Relaxed structures: HfMoN2

One point defect at a time was put into HfMoN2: N vacancy (next to 3 Hf and 2 Mo); Mo vacancy; Mo-on-Hf antisite. The perfect cell has 32 atoms. Its lattice was held, and the atoms relaxed.

A neutral Mo-on-Hf antisite in HfMoN2 (P-6m2), 32-atom cell, relaxed in PBEsol (VASP):
{"group": "P3m1", "cell": {"a": 7.21, "c": 8.77}, "sites": [["Hf", "1a", 0, 0, 0.4469], ["Hf", "3d", 0.0006, 0.5003, 0.4753], ["Hf", "3d", 0.0011, 0.5006, 0.9714], ["Mo", "1a", 0, 0, 0.9435], ["Mo", "1c", "2/3", "1/3", 0.2228], ["Mo", "1c", "2/3", "1/3", 0.7254], ["Mo", "3d", 0.1601, 0.3202, 0.7313], ["Mo", "3d", 0.17, 0.3399, 0.2205], ["N", "1a", 0, 0, 0.1958], ["N", "1a", 0, 0, 0.6974], ["N", "1c", "2/3", "1/3", 0.4735], ["N", "1c", "2/3", "1/3", 0.9749], ["N", "3d", 0.0044, 0.5022, 0.7233], ["N", "3d", 0.1595, 0.3191, 0.9763], ["N", "3d", 0.1658, 0.3316, 0.4755], ["N", "3d", 0.5011, 0.0021, 0.2233]]}
